Computed properties of Na2HgSnSe4 (I-4)

The starting structure is a calculated one, made by putting other elements into a structure from the Materials Project or the Crystallography Open Database and relaxing it with the learned potential PET-OMat.

Method
PBEsol: plane-wave DFT (our DFT code), gave the structure
HSE06: hybrid DFT (our DFT code), at the PBEsol geometry
SevenNet-0: machine-learned potential, relaxed for itself

Computing times, on virtual CPUs of a shared AMD EPYC server
Method | k-points | One run
PBEsol (our DFT code) | 6×6×6 | 71 s on 1 CPU
r2SCAN (our DFT code) | 6×6×6 | 65 s on 1 CPU
HSE06 (our DFT code) | 3×3×3 | 76 s on 1 CPU
DD-RSH-CAM (VASP) | 3×3×3 | not given
SevenNet-0 | n/a | under 1 s on 1 CPU
One run is the wall time to compute the 8-atom cell from scratch, at fixed geometry with those k-points, plus any analysis of its bands, orbitals and charges, which differs between methods. One run of DD-RSH-CAM (VASP) leaves out the run for its permittivity.

Spin-orbit coupling is left out of the properties listed below, though the crystal holds Hg.

Structure
data_Na2HgSnSe4
_symmetry_space_group_name_H-M 'I-4'
_symmetry_Int_Tables_number 82
_cell_length_a 6.732
_cell_length_b 6.732
_cell_length_c 10.738
_cell_angle_alpha 90
_cell_angle_beta 90
_cell_angle_gamma 90
loop_
_atom_site_label
_atom_site_fract_x
_atom_site_fract_y
_atom_site_fract_z
Na1 0 0 0
Na2 0.5 0 0.25
Se1 0.2145 0.2623 0.3751
Sn1 0 0.5 0.25
Hg1 0 0 0.5

Na has 4 Se at 2.84 to 2.94 Å; Sn has 4 Se at 2.54 Å; Hg has 4 Se at 2.65 Å.

Stability
At 0 K, PBEsol finds no imaginary vibration at the zone centre.

Properties
Band gap (eV): PBEsol gives 1.03, HSE06 gives 1.95
Formation energy (eV/atom): PBEsol gives −0.602, SevenNet-0 gives −0.639
Volume per atom (Å³): PBEsol gives 30.41, SevenNet-0 gives 31.98
Bulk modulus (GPa): PBEsol gives 24, SevenNet-0 gives 25
Harmonic-mean electron mass (m_e): PBEsol gives 0.191

In PBEsol the gap is direct; the valence edge is mainly Se p; the conduction edge is mainly Na s and Se p. The hybrid DD-RSH-CAM in the program VASP disagrees on the band gap, giving 2.50 eV.